Relaxed structures: Cs3HSe2O8

The amount of P in Cs3HSe2O8 was varied, by putting it in place of one O atom (site 2 of 3) in cells of 56 and 14 atoms. In each cell the atoms and the lattice relaxed.

Cs3HSe2O8 (C2/m), relaxed in r2SCAN0 (doubtful: the cell's symmetry or starting geometry may have kept it from a lower structure):
{"group": "C2/m", "cell": {"a": 10.901, "b": 6.363, "c": 8.421, "beta": 112.22}, "sites": [["Cs", "2a", 0, 0, 0], ["Cs", "4i", 0.1966, 0, 0.6072], ["H", "2b", 0, 0.5, 0], ["O", "4i", 0.1024, 0.5, 0.9769], ["O", "4i", 0.2098, 0.5, 0.7412], ["O", "8j", 0.0157, 0.2894, 0.3107], ["Se", "4i", 0.0698, 0.5, 0.7651]]}

P substituting for O (site 2 of 3) in Cs3HSe2O8 (C2/m), 3.12% P, spin-polarized, relaxed in HSE06:
56
Lattice="3.4712 6.379 -8.2181 3.4712 -6.379 -8.2181 -11.2399 0 0.2785" pbc="T T T"
Se -0.5 0 -14.046
O -5.146 -1.854 -13.686
O 0.331 -1.355 -13.663
O 0.331 1.355 -13.663
O -5.146 1.854 -13.686
O -2.017 0 -13.458
Cs 3.431 0 -13.486
Cs 1.346 -3.279 -11.168
Cs -4.236 0 -11.208
Cs 1.346 3.279 -11.168
O 4.439 -1.886 -10.731
O 4.439 1.886 -10.731
O -1.291 -1.358 -10.471
O -1.291 1.358 -10.471
O -4.533 -3.348 -10.108
O -4.533 3.348 -10.108
O 1.009 0 -10.036
Se -6.139 -3.276 -9.937
Se -0.6 0 -9.907
Se -6.139 3.276 -9.937
O -6.382 -3.3 -8.221
O -0.925 0 -8.212
O -6.382 3.3 -8.221
H -1.965 0 -8.06
H -7.396 -3.255 -8.032
Cs -2.084 -3.201 -7.999
O 2.357 -3.21 -8.045
Cs -7.692 0 -7.977
Cs -2.084 3.201 -7.999
O 2.357 3.21 -8.045
H -7.396 3.255 -8.032
O -3.403 0 -7.809
Se 1.977 -3.18 -6.423
Se 1.977 3.18 -6.423
O 0.359 -3.15 -6.236
Se -3.722 0 -6.17
O 0.359 3.15 -6.236
O -5.339 0 -5.934
O -8.577 -1.832 -5.514
O -3.038 -1.353 -5.548
O -3.038 1.353 -5.548
O -8.577 1.832 -5.514
Cs -0.07 0 -5.058
Cs -5.685 -3.114 -4.724
Cs -5.685 3.114 -4.724
Cs -7.568 0 -3.398
O 0.855 -1.793 -2.563
O 0.855 1.793 -2.563
O -4.804 -1.344 -2.275
O -4.804 1.344 -2.275
O -2.474 0 -2.123
Se -4.055 0 -1.693
O -4.188 0 -0.051
H -6.294 0 -0.021
Cs -0.305 0 -0.048
P -7.721 0 0.119

P substituting for O (site 2 of 3) in Cs3HSe2O8 (C2/m), 3.12% P, spin-polarized, relaxed in PBEsol:
56
Lattice="3.2324 6.3003 -8.0181 3.2324 -6.3003 -8.0181 -10.8646 0 0.1029" pbc="T T T"
Se -0.703 0 -13.859
O -5.191 -1.795 -13.447
O 0.133 -1.369 -13.443
O 0.133 1.369 -13.443
O -5.191 1.795 -13.447
O -2.249 0 -13.293
Cs 3.065 0 -13.069
Cs 1.198 -3.202 -11.084
Cs 1.198 3.202 -11.084
Cs -4.257 0 -11.02
O 4.109 -1.85 -10.467
O 4.109 1.85 -10.467
O -1.382 -1.372 -10.386
O -1.382 1.372 -10.386
O -4.439 -3.284 -9.996
O 0.957 0 -10.033
O -4.439 3.284 -9.996
Se -6.068 -3.243 -9.824
Se -0.667 0 -9.826
Se -6.068 3.243 -9.824
O -6.344 -3.261 -8.098
O -0.952 0 -8.113
O -6.344 3.261 -8.098
H -2.079 0 -7.961
H -7.422 -3.216 -7.944
Cs -2.087 -3.157 -7.932
Cs -7.619 0 -7.942
H -7.422 3.216 -7.944
Cs -2.087 3.157 -7.932
O 2.047 -3.178 -7.844
O -3.394 0 -7.785
O 2.047 3.178 -7.844
Se 1.737 -3.154 -6.176
Se 1.737 3.154 -6.176
Se -3.716 0 -6.111
O 0.11 -3.144 -5.922
O -5.35 0 -5.894
O 0.11 3.144 -5.922
O -8.42 -1.779 -5.484
O -3.021 -1.37 -5.501
O -3.021 1.37 -5.501
O -8.42 1.779 -5.484
Cs -0.191 0 -4.881
Cs -5.605 -3.114 -4.712
Cs -5.605 3.114 -4.712
Cs -7.358 0 -3.448
O 0.815 -1.718 -2.495
O 0.815 1.718 -2.495
O -4.635 -1.358 -2.36
O -4.635 1.358 -2.36
O -2.268 0 -2.29
Se -3.852 0 -1.803
P -7.345 0 -0.104
H -5.88 0 -0.13
O -3.927 0 -0.133
Cs -0.276 0 -0.033

P substituting for O (site 2 of 3) in Cs3HSe2O8 (C2/m), 3.12% P, spin-polarized, relaxed in r2SCAN:
56
Lattice="3.1794 6.3758 -8.0185 3.1794 -6.3758 -8.0185 -10.8716 0 0.0283" pbc="T T T"
Se -0.816 0 -13.899
O -5.32 -1.843 -13.489
O 0.026 -1.36 -13.517
O 0.026 1.36 -13.517
O -5.32 1.843 -13.489
O -2.336 0 -13.299
Cs 2.957 0 -13.003
Cs 1.147 -3.266 -11.186
Cs 1.147 3.266 -11.186
Cs -4.343 0 -11.017
O -1.408 -1.365 -10.451
O -1.408 1.365 -10.451
O 4.027 -1.91 -10.425
O 4.027 1.91 -10.425
O 0.931 0 -10.188
O -4.527 -3.313 -10.023
O -4.527 3.313 -10.023
Se -6.145 -3.288 -9.87
Se -0.675 0 -9.942
Se -6.145 3.288 -9.87
O -0.875 0 -8.207
O -6.415 -3.305 -8.14
O -6.415 3.305 -8.14
H -7.441 -3.261 -7.995
Cs -2.077 -3.206 -7.97
H -1.914 0 -8.043
Cs 3.131 0 -8.015
Cs -2.077 3.206 -7.97
H -7.441 3.261 -7.995
O -3.388 0 -7.868
O 1.915 -3.217 -7.792
O 1.915 3.217 -7.792
Se -3.746 0 -6.226
Se 1.657 -3.194 -6.134
Se 1.657 3.194 -6.134
O -5.375 0 -6.015
O 0.047 -3.182 -5.82
O 0.047 3.182 -5.82
O -3.072 -1.36 -5.591
O -3.072 1.36 -5.591
O -8.498 -1.828 -5.529
O -8.498 1.828 -5.529
Cs -0.24 0 -4.866
Cs -5.648 -3.137 -4.783
Cs -5.648 3.137 -4.783
Cs -7.37 0 -3.531
O 0.816 -1.747 -2.448
O -4.638 -1.348 -2.405
O -2.287 0 -2.411
O -4.638 1.348 -2.405
O 0.816 1.747 -2.448
Se -3.844 0 -1.87
H -6.047 0 -0.272
O -3.849 0 -0.212
P -7.471 0 -0.134
Cs -0.414 0 -0.014

P substituting for O (site 2 of 3) in Cs3HSe2O8 (C2/m), 3.12% P, spin-polarized, relaxed in r2SCAN0:
56
Lattice="3.1717 6.3563 -7.9817 3.1717 -6.3563 -7.9817 -10.8373 0 0.031" pbc="T T T"
Se -0.811 0 -13.838
O 0.02 -1.344 -13.461
O 0.02 1.344 -13.461
O -5.309 -1.85 -13.425
O -5.309 1.85 -13.425
O -2.311 0 -13.237
Cs 2.952 0 -12.937
Cs 1.148 -3.256 -11.154
Cs 1.148 3.256 -11.154
Cs -4.33 0 -10.981
O 4.029 -1.914 -10.37
O -1.393 -1.349 -10.396
O -1.393 1.349 -10.396
O 4.029 1.914 -10.37
O 0.915 0 -10.123
O -4.524 -3.309 -9.975
O -4.524 3.309 -9.975
Se -0.673 0 -9.886
Se -6.123 -3.278 -9.819
Se -6.123 3.278 -9.819
O -0.882 0 -8.183
O -6.39 -3.299 -8.121
O -6.39 3.299 -8.121
H -7.4 -3.254 -7.958
H -1.904 0 -8.008
Cs 3.127 0 -7.978
H -7.4 3.254 -7.958
Cs -2.075 -3.197 -7.93
Cs -2.075 3.197 -7.93
O -3.376 0 -7.812
O 1.93 -3.206 -7.74
O 1.93 3.206 -7.74
Se -3.735 0 -6.195
Se 1.659 -3.182 -6.109
Se 1.659 3.182 -6.109
O -5.344 0 -5.988
O 0.065 -3.169 -5.812
O 0.065 3.169 -5.812
O -3.071 -1.344 -5.564
O -3.071 1.344 -5.564
O -8.475 -1.834 -5.5
O -8.475 1.834 -5.5
Cs -0.237 0 -4.828
Cs -5.628 -3.131 -4.731
Cs -5.628 3.131 -4.731
Cs -7.346 0 -3.523
O 0.816 -1.756 -2.434
O -4.615 -1.332 -2.383
O -2.293 0 -2.397
O -4.615 1.332 -2.383
O 0.816 1.756 -2.434
Se -3.829 0 -1.857
H -6.05 0 -0.281
O -3.829 0 -0.22
P -7.462 0 -0.123
Cs -0.429 0 -0.017

P substituting for O (site 2 of 3) in Cs3HSe2O8 (C2/m), 12.5% P, spin-polarized, relaxed in HSE06:
14
Lattice="0 -6.4253 0 -5.4744 3.2127 0.138 3.3748 0 -8.6358" pbc="T T T"
Se 1.626 -3.213 -6.405
O 0.059 -3.213 -5.954
O -3.065 -1.359 -5.814
O -3.065 1.359 -5.814
Cs -0.154 0 -4.962
Cs -1.938 -3.213 -3.569
O -4.479 -1.343 -2.385
O -2.14 0 -2.437
O -4.479 1.343 -2.385
Se -3.682 0 -1.865
O -3.656 0 -0.217
Cs 0.067 0 -0.196
P -1.726 -3.213 -0.058
H -0.291 -3.213 -0.014

P substituting for O (site 2 of 3) in Cs3HSe2O8 (C2/m), 12.5% P, spin-polarized, relaxed in PBEsol:
14
Lattice="0 -6.2555 0 -5.3601 3.1278 0.1346 3.3034 0 -8.4608" pbc="T T T"
Se 1.596 -3.128 -6.311
O 0.02 -3.128 -5.821
O -2.965 -1.372 -5.712
O -2.965 1.372 -5.712
Cs -0.146 0 -4.877
Cs -1.9 -3.128 -3.496
O 0.942 -4.486 -2.478
O 0.942 -1.769 -2.478
O -2.05 0 -2.352
Se -3.62 0 -1.81
P -1.704 -3.128 -0.142
H -0.236 -3.128 -0.08
O -3.635 0 -0.135
Cs -5.283 -3.128 0.042

P substituting for O (site 2 of 3) in Cs3HSe2O8 (C2/m), 12.5% P, spin-polarized, relaxed in r2SCAN:
14
Lattice="0 -6.3165 0 -5.4189 3.1583 0.1599 3.3779 0 -8.5254" pbc="T T T"
Se 1.637 -3.158 -6.339
O 0.074 -3.158 -5.847
O -2.984 -1.364 -5.737
O -2.984 1.364 -5.737
Cs -0.118 0 -4.899
Cs -1.887 -3.158 -3.515
O -2.083 0 -2.411
O -4.433 -1.349 -2.312
O -4.433 1.349 -2.312
Se -3.62 0 -1.805
P -1.775 -3.158 -0.111
H -0.34 -3.158 -0.08
O -3.557 0 -0.145
Cs -5.378 -3.158 0.062

P substituting for O (site 2 of 3) in Cs3HSe2O8 (C2/m), 12.5% P, spin-polarized, relaxed in r2SCAN0:
14
Lattice="0 -6.3051 0 -5.4125 3.1525 0.1577 3.3719 0 -8.4702" pbc="T T T"
Se 1.636 -3.153 -6.299
O 0.089 -3.153 -5.818
O -2.99 -1.348 -5.7
O -2.99 1.348 -5.7
Cs -0.119 0 -4.848
Cs -1.889 -3.153 -3.512
O -2.098 0 -2.383
O -4.42 -1.333 -2.299
O -4.42 1.333 -2.299
Se -3.62 0 -1.792
O -3.568 0 -0.155
P -1.762 -3.153 -0.103
H -0.336 -3.153 -0.074
Cs -5.368 -3.153 0.051
